Relaxed structures: SnSe2

The crystal structure of SnSe2 was changed from I4/mcm to pyrite, trigonal prismatic (2H) or octahedral (1T). The composition was held, and the atoms and the lattice relaxed within each structure's symmetry.

SnSe2 (I4/mcm), unstable to distortion according to a learned potential, relaxed in r2SCAN+rVV10 (our DFT code):
{"group": "I4/mcm", "cell": {"a": 6.38, "c": 7.504}, "sites": [["Se", "8h", 0.1319, 0.3681, 0], ["Sn", "4a", 0, 0, 0.25]]}

SnSe2 (I4/mcm), unstable to distortion according to a learned potential, relaxed in rVV10 (our DFT code):
{"group": "I4/mcm", "cell": {"a": 6.484, "c": 7.71}, "sites": [["Se", "8h", 0.1329, 0.3671, 0], ["Sn", "4a", 0, 0, 0.25]]}

SnSe2 (I4/mcm), unstable to distortion according to a learned potential, relaxed in LDA (VASP):
{"group": "I4/mcm", "cell": {"a": 6.291, "c": 7.325}, "sites": [["Se", "8h", 0.1346, 0.3654, 0], ["Sn", "4a", 0, 0, 0.25]]}

SnSe2 (Pa-3), unstable to distortion according to a learned potential, relaxed in r2SCAN+rVV10 (our DFT code):
{"group": "Pa-3", "cell": {"a": 7.035}, "sites": [["Se", "8c", 0.0981, 0.5981, 0.9019], ["Sn", "4a", 0, 0, 0]]}

SnSe2 (Pa-3), unstable to distortion according to a learned potential, relaxed in rVV10 (our DFT code):
{"group": "Pa-3", "cell": {"a": 7.152}, "sites": [["Se", "8c", 0.0985, 0.5985, 0.9015], ["Sn", "4a", 0, 0, 0]]}

SnSe2 (Pa-3), unstable to distortion according to a learned potential, relaxed in LDA (VASP):
{"group": "Pa-3", "cell": {"a": 6.924}, "sites": [["Se", "8c", 0.1, 0.6, 0.9], ["Sn", "4a", 0, 0, 0]]}

SnSe2 (P63/mmc), unstable to distortion according to a learned potential, relaxed in r2SCAN+rVV10 (our DFT code):
{"group": "P6_3/mmc", "cell": {"a": 3.816, "c": 11.746}, "sites": [["Se", "4f", "1/3", "2/3", 0.6036], ["Sn", "2c", "1/3", "2/3", 0.25]]}

SnSe2 (P63/mmc), unstable to distortion according to a learned potential, relaxed in rVV10 (our DFT code):
{"group": "P6_3/mmc", "cell": {"a": 3.949, "c": 11.68}, "sites": [["Se", "4f", "1/3", "2/3", 0.5986], ["Sn", "2c", "1/3", "2/3", 0.25]]}

SnSe2 (P63/mmc), unstable to distortion according to a learned potential, relaxed in LDA (VASP):
{"group": "P6_3/mmc", "cell": {"a": 3.799, "c": 11.335}, "sites": [["Se", "4f", "1/3", "2/3", 0.5973], ["Sn", "2c", "1/3", "2/3", 0.25]]}

SnSe2 (P-3m1), relaxed in r2SCAN+rVV10 (our DFT code):
{"group": "P-3m1", "cell": {"a": 3.826, "c": 6.232}, "sites": [["Se", "2d", "1/3", "2/3", 0.2529], ["Sn", "1a", 0, 0, 0]]}

SnSe2 (P-3m1), relaxed in LDA (VASP):
{"group": "P-3m1", "cell": {"a": 3.806, "c": 5.898}, "sites": [["Se", "2d", "1/3", "2/3", 0.2682], ["Sn", "1a", 0, 0, 0]]}
